Relaxed structures: MgBeSi2As4

In MgBeSi2As4, every Si atom was replaced by Ge, Sn or Pb. Each began in the structure of MgBeSi2As4, and the atoms and the lattice relaxed within its symmetry.

MgBeGe2As4 (I-4), held on the lattice of MgBeSi2As4, relaxed in r2SCAN (VASP):
{"group": "I-4", "cell": {"a": 5.578, "c": 10.884}, "sites": [["As", "8g", 0.2281, 0.2542, 0.6338], ["Be", "2d", 0, 0.5, 0.75], ["Ge", "2b", 0, 0, 0.5], ["Ge", "2c", 0, 0.5, 0.25], ["Mg", "2a", 0, 0, 0]]}

MgBeGe2As4 (I-4), held on the lattice of MgBeSi2As4, relaxed in PBEsol (VASP):
{"group": "I-4", "cell": {"a": 5.567, "c": 10.884}, "sites": [["As", "8g", 0.2266, 0.256, 0.6345], ["Be", "2d", 0, 0.5, 0.75], ["Ge", "2b", 0, 0, 0.5], ["Ge", "2c", 0, 0.5, 0.25], ["Mg", "2a", 0, 0, 0]]}
